Relaxed structures: Au3Ag3In2Sn

In Au3Ag3In2Sn, every Ag atom was replaced by Cu, Pd or Bi. Each began in the structure of Au3Ag3In2Sn, and the atoms and the lattice relaxed within its symmetry.

Au3Cu3In2Sn (P3m1), held on the lattice of Au3Ag3In2Sn, relaxed in PBE (GPAW):
{"group": "P3m1", "cell": {"a": 4.676, "c": 11.084}, "sites": [["Au", "1a", 0, 0, 0.0042], ["Au", "1b", "1/3", "2/3", 0.2979], ["Au", "1c", "2/3", "1/3", 0.641], ["Cu", "1a", 0, 0, 0.2668], ["Cu", "1b", "1/3", "2/3", 0.0477], ["Cu", "1c", "2/3", "1/3", 0.3472], ["In", "1b", "1/3", "2/3", 0.5477], ["In", "1c", "2/3", "1/3", 0.1021], ["Sn", "1a", 0, 0, 0.7454]]}
